Relaxed structures: WSiC2

One point defect at a time was put into WSiC2: C-on-Si antisite (site 2 of 2); C-on-W antisite (site 2 of 2); Li interstitial. The perfect cell has 32 atoms. Its lattice was held, and the atoms relaxed.

A neutral C-on-Si antisite (site 2 of 2) in WSiC2 (P3m1), 32-atom cell, relaxed in PBEsol (VASP):
{"group": "P3m1", "cell": {"a": 6.185, "c": 11.088}, "sites": [["C", "1a", 0, 0, 0.502], ["C", "1a", 0, 0, 0.831], ["C", "1a", 0, 0, 0.9765], ["C", "1b", "1/3", "2/3", 0.2271], ["C", "1c", "2/3", "1/3", 0.7691], ["C", "3d", 0.0007, 0.5004, 0.4915], ["C", "3d", 0.0012, 0.5006, 0.9968], ["C", "3d", 0.1477, 0.2953, 0.7758], ["C", "3d", 0.3209, 0.1605, 0.2189], ["Si", "1b", "1/3", "2/3", 0.0534], ["Si", "3d", 0.3291, 0.1645, 0.0459], ["Si", "3d", 0.5009, 0.0019, 0.8221], ["W", "1a", 0, 0, 0.3173], ["W", "1c", "2/3", "1/3", 0.5785], ["W", "3d", 0.1695, 0.339, 0.5847], ["W", "3d", 0.5051, 0.0102, 0.3101]]}

A neutral C-on-W antisite (site 2 of 2) in WSiC2 (P3m1), 32-atom cell, relaxed in PBEsol (VASP):
{"group": "P3m1", "cell": {"a": 6.185, "c": 11.088}, "sites": [["C", "1a", 0, 0, 0.001], ["C", "1a", 0, 0, 0.2936], ["C", "1a", 0, 0, 0.4414], ["C", "1b", "1/3", "2/3", 0.2286], ["C", "1c", "2/3", "1/3", 0.7653], ["C", "3d", 0.0122, 0.5061, 0.4885], ["C", "3d", 0.1662, 0.3323, 0.7663], ["C", "3d", 0.2757, 0.1379, 0.2439], ["C", "3d", 0.5013, 0.0025, 0.005], ["Si", "1a", 0, 0, 0.8219], ["Si", "1b", "1/3", "2/3", 0.0568], ["Si", "3d", 0.3274, 0.1637, 0.0631], ["Si", "3d", 0.5001, 0.0001, 0.8234], ["W", "1c", "2/3", "1/3", 0.5739], ["W", "3d", 0.1524, 0.3048, 0.5689], ["W", "3d", 0.5078, 0.0157, 0.3108]]}

A neutral Li interstitial in WSiC2 (P3m1), 32-atom cell, relaxed in PBEsol (VASP):
33
Lattice="5.3566 0 -3.0927 -5.3566 0 -3.0927 0 11.0882 0" pbc="T T T"
W -0.791 3.501 -4.654
W 0.858 6.464 -4.672
C -0.963 0.013 -4.629
Si 2.629 0.59 -4.623
C -0.963 5.556 -4.613
C 0.83 8.584 -4.624
Si -0.954 9.191 -4.626
W 1.666 3.501 -3.235
C -3.628 0.038 -3.088
C 1.731 0.013 -3.074
Si -0.063 0.577 -3.078
Si 5.286 0.59 -3.089
C -0.066 2.443 -3.072
W -3.65 3.387 -3.05
C -3.632 5.403 -3.082
C 1.717 5.556 -3.066
W 3.536 6.525 -3.125
C -1.85 8.599 -3.081
C 3.511 8.597 -3.082
Si -3.634 9.19 -3.078
Si 1.724 9.191 -3.08
W -1.883 6.52 -3.036
C 2.663 2.597 -1.613
W -0.915 3.531 -1.601
Li 2.629 4.897 -1.555
Si 2.622 0.67 -1.543
C -2.632 2.469 -1.54
C -0.947 5.537 -1.547
W 0.811 6.52 -1.481
C 0.834 8.599 -1.532
Si -0.952 9.182 -1.537
C -0.953 11.07 -1.536
C -0.11 2.469 -0.084
